Relaxed structures: MgZnO2

In strained MgZnO2, one Zn atom in 8 was replaced by Fe or Ag. All runs used one cell of 32 atoms, in which the atoms and the lattice normal to the strained plane relaxed.

Fe substituting for Zn in MgZnO2 (Pmn21), under +1% of biaxial strain in the (001) plane ({100} on the underlying tetragonal axes), 1 in 8, spin-polarized, relaxed in PBEsol (VASP):
32
Lattice="0 -5.5182 5.4482 0 5.5357 5.4654 -6.6028 0.0088 5.4568" pbc="T T T"
Zn -0.014 -0.406 1.705
Mg -0.01 -2.368 3.718
O -3.299 -0.366 3.741
O -0.003 -0.366 3.741
Zn -1.651 0.413 4.439
O -1.651 -3.114 4.476
O -1.651 2.424 4.462
O -1.651 -5.124 6.454
Mg -1.651 -3.14 6.452
O -4.957 0.382 6.481
O -1.651 0.373 6.474
Mg -4.954 2.383 6.46
Mg -1.651 2.374 6.455
O -3.304 -2.395 7.195
Zn -3.307 -0.398 7.156
O -3.299 3.123 7.192
O -0.003 3.123 7.192
Mg -3.306 -2.358 9.181
O -3.312 -0.345 9.215
Mg -6.598 3.169 9.19
Mg -3.292 3.168 9.184
Fe -1.651 0.367 9.839
Zn -4.928 -5.095 9.9
O -4.957 -3.092 9.916
Zn -4.976 0.432 9.908
O -4.947 2.435 9.925
O -4.947 0.391 11.937
Mg -4.95 2.392 11.917
Zn -6.598 -0.389 12.613
Zn -3.287 -0.388 12.618
O -6.6 -2.386 12.652
O -6.592 -0.336 14.672

Ag substituting for Zn in MgZnO2 (Pmn21), under +1% of biaxial strain in the (001) plane ({100} on the underlying tetragonal axes), 1 in 8, spin-polarized, relaxed in PBEsol (VASP):
32
Lattice="0 -5.4877 5.5017 0 5.5663 5.5787 -6.6028 0.0393 5.5402" pbc="T T T"
O -3.312 -0.293 3.778
Zn -1.651 0.42 4.524
O -1.651 -2.821 4.604
O -1.651 2.439 4.574
Mg -1.651 -3.076 6.546
O -4.953 0.394 6.54
O -1.651 0.382 6.563
Mg -4.94 2.404 6.563
Mg -1.651 2.404 6.574
O -1.651 -5.055 6.69
Zn -3.314 -0.399 7.248
O -3.32 -2.405 7.296
Zn -6.596 -0.348 7.291
O -3.299 3.159 7.345
O -0.003 3.159 7.345
O -3.446 -0.391 9.243
Mg -3.308 -2.366 9.284
Mg -6.585 -2.256 9.307
O -6.592 -0.253 9.318
Mg -6.597 3.161 9.322
Mg -3.319 3.271 9.345
Zn -4.957 -5.039 10.022
Ag -1.651 0.532 9.988
O -4.964 -3.044 10.071
Zn -4.947 0.488 10.06
O -4.941 2.483 10.109
O -4.951 0.433 12.081
Mg -4.964 2.443 12.103
O -6.584 -2.366 12.836
Zn -6.59 -0.36 12.788
Zn -3.309 -0.308 12.831
O -6.458 -0.352 14.783
